Relaxed structures: Pb2SnTi3O9

Hydrostatic pressure was applied to Pb2SnTi3O9. The atoms and the lattice relaxed at each pressure.

Pb2SnTi3O9 (P4/mmm), at 2 GPa, relaxed in PBE (VASP):
{"group": "P4/mmm", "cell": {"a": 3.947, "c": 11.839}, "sites": [["O", "1d", 0.5, 0.5, 0.5], ["O", "2f", 0, 0.5, 0], ["O", "2h", 0.5, 0.5, 0.1672], ["O", "4i", 0, 0.5, 0.3353], ["Pb", "2g", 0, 0, 0.1673], ["Sn", "1b", 0, 0, 0.5], ["Ti", "1c", 0.5, 0.5, 0], ["Ti", "2h", 0.5, 0.5, 0.3346]]}

Pb2SnTi3O9 (P4/mmm), at 4 GPa, relaxed in PBE (VASP):
{"group": "P4/mmm", "cell": {"a": 3.933, "c": 11.797}, "sites": [["O", "1d", 0.5, 0.5, 0.5], ["O", "2f", 0, 0.5, 0], ["O", "2h", 0.5, 0.5, 0.1672], ["O", "4i", 0, 0.5, 0.3353], ["Pb", "2g", 0, 0, 0.1673], ["Sn", "1b", 0, 0, 0.5], ["Ti", "1c", 0.5, 0.5, 0], ["Ti", "2h", 0.5, 0.5, 0.3346]]}

Pb2SnTi3O9 (P4/mmm), at 8 GPa, relaxed in PBE (VASP):
{"group": "P4/mmm", "cell": {"a": 3.906, "c": 11.718}, "sites": [["O", "1d", 0.5, 0.5, 0.5], ["O", "2f", 0, 0.5, 0], ["O", "2h", 0.5, 0.5, 0.1672], ["O", "4i", 0, 0.5, 0.3354], ["Pb", "2g", 0, 0, 0.1673], ["Sn", "1b", 0, 0, 0.5], ["Ti", "1c", 0.5, 0.5, 0], ["Ti", "2h", 0.5, 0.5, 0.3345]]}
